Zn3GaAl (P63mc)

The starting structure is a calculated one from the Alexandria database (agm005780340).

Method
Structure relaxed by r2SCAN in our DFT code. Relaxed separately: PBEsol (our DFT code) and the machine-learned potential PET-OMat-S.

Computing times, on virtual CPUs of a shared AMD EPYC server
Method | k-points | One run
r2SCAN (our DFT code) | 13×13×1 | 36 s on 1 CPU
r2SCAN (VASP) | 13×13×1 | not given
PBEsol (our DFT code) | 13×13×1 | 22 s on 1 CPU
r2SCAN+D3(BJ) (GPAW) | 13×13×1 | not given
HSE06 (our DFT code) | 12×12×1 | 45 s on 4 CPUs
HSEsol (our DFT code) | 12×12×1 | 48 s on 4 CPUs
PET-OMat-S | n/a | under 1 s on 1 CPU
One run is the wall time to compute the 10-atom cell from scratch, at fixed geometry with those k-points, plus any analysis of its bands, orbitals and charges, which differs between methods.

The resistivity is only the part that phonons cause in a perfect, ordered crystal, by the Boltzmann equation with harmonic phonons and no thermal expansion. In tests, half of 74 compounds measured 1.1 to 2 times r2SCAN's value, or 1.2 to 2.1 times PBEsol's, in part from their defects. A quarter measured more, carbides often several times as much, and a few about a third less than was computed. The mean over directions is the inverse of the mean conductivity, and is near a polycrystal's value.

Structure
{"space_group": "P63mc (No. 186)", "abc_angstrom": [2.809, 2.809, 22.385], "angles": [90, 90, 120], "sites": [["Al", "2b", 0.3333, 0.6667, 0.4017], ["Zn", "2a", 0, 0, 0.0006], ["Zn", "2b", 0.3333, 0.6667, 0.0967], ["Zn", "2b", 0.6667, 0.3333, 0.3027], ["Ga", "2a", 0, 0, 0.1991]]}

Properties
Formation energy (eV/atom): r2SCAN gives 0.056, PBEsol gives 0.028, PET-OMat-S gives 0.024
Volume per atom (Å³): r2SCAN gives 15.30, PBEsol gives 15.21, PET-OMat-S gives 16.17
Resistivity from phonons at 300 K (mean over directions), in μΩ cm: PBEsol gives 8.00
Bulk modulus (GPa): PBEsol gives 81, PET-OMat-S gives 62

It has no band gap in r2SCAN. It has none in HSE06 or HSEsol either.

Stability
At 0 K, PBEsol finds no imaginary vibration in a supercell of 500 atoms. In r2SCAN it is unstable against its elements.